Relaxed structures: Te4O9

In Te4O9, a fraction x of the Te atoms was replaced by Se. Every composition used one cell of 26 atoms with 8 of these sites, and the atoms and the lattice relaxed.

Te5Se3O18 (R3), relaxed in rVV10:
{"group": "R3", "cell": {"a": 9.389, "c": 14.276}, "sites": [["O", "9b", 0.0238, 0.1813, 0.2671], ["O", "9b", 0.0353, 0.1844, 0.9026], ["O", "9b", 0.0399, 0.7712, 0.5498], ["O", "9b", 0.0934, 0.4038, 0.1232], ["O", "9b", 0.1732, 0.1523, 0.7318], ["O", "9b", 0.1833, 0.1445, 0.1004], ["Se", "9b", 0.0296, 0.2954, 0.573], ["Te", "3a", 0, 0, 0.1878], ["Te", "3a", 0, 0, 0.814], ["Te", "9b", 0.0658, 0.6839, 0.0848]]}

Te3Se5O18 (R3), relaxed in rVV10:
{"group": "R3", "cell": {"a": 9.28, "c": 14.082}, "sites": [["O", "9b", 0.026, 0.1732, 0.2667], ["O", "9b", 0.035, 0.1797, 0.8975], ["O", "9b", 0.0404, 0.7712, 0.5521], ["O", "9b", 0.099, 0.4102, 0.1211], ["O", "9b", 0.1674, 0.1467, 0.7327], ["O", "9b", 0.1783, 0.1351, 0.106], ["Se", "3a", 0, 0, 0.1996], ["Se", "3a", 0, 0, 0.8032], ["Se", "9b", 0.0313, 0.4071, 0.2384], ["Te", "9b", 0.0664, 0.6959, 0.0845]]}

TeSe7O18 (R3), relaxed in r2SCAN+D3(BJ) (doubtful: two programs disagree under rVV10):
{"group": "R3", "cell": {"a": 9.115, "c": 14.087}, "sites": [["O", "9b", 0.0127, 0.1631, 0.2586], ["O", "9b", 0.0151, 0.745, 0.5455], ["O", "9b", 0.0298, 0.1814, 0.9084], ["O", "9b", 0.0716, 0.3875, 0.1173], ["O", "9b", 0.1669, 0.669, 0.4063], ["O", "9b", 0.1718, 0.1383, 0.0986], ["Se", "3a", 0, 0, 0.1787], ["Se", "9b", 0.0376, 0.37, 0.2326], ["Se", "9b", 0.0423, 0.6804, 0.0986], ["Te", "3a", 0, 0, 0.8238]]}

TeSe7O18 (R3), relaxed in rVV10 (doubtful: two programs disagree under rVV10):
{"group": "R3", "cell": {"a": 9.278, "c": 14.073}, "sites": [["O", "9b", 0.0198, 0.1681, 0.2651], ["O", "9b", 0.0202, 0.7523, 0.5456], ["O", "9b", 0.0352, 0.1844, 0.9083], ["O", "9b", 0.0762, 0.3865, 0.116], ["O", "9b", 0.1695, 0.6757, 0.4003], ["O", "9b", 0.1767, 0.1368, 0.0997], ["Se", "3a", 0, 0, 0.1835], ["Se", "9b", 0.0024, 0.2947, 0.5674], ["Se", "9b", 0.0464, 0.6834, 0.0965], ["Te", "3a", 0, 0, 0.8201]]}

Se4O9 (R-3), relaxed in rVV10:
{"group": "R-3", "cell": {"a": 9.133, "c": 14.055}, "sites": [["O", "18f", 0.0177, 0.17, 0.266], ["O", "18f", 0.0261, 0.7551, 0.5491], ["O", "18f", 0.0385, 0.1792, 0.8998], ["Se", "6c", 0, 0, 0.1899], ["Se", "18f", 0.018, 0.3007, 0.5684]]}
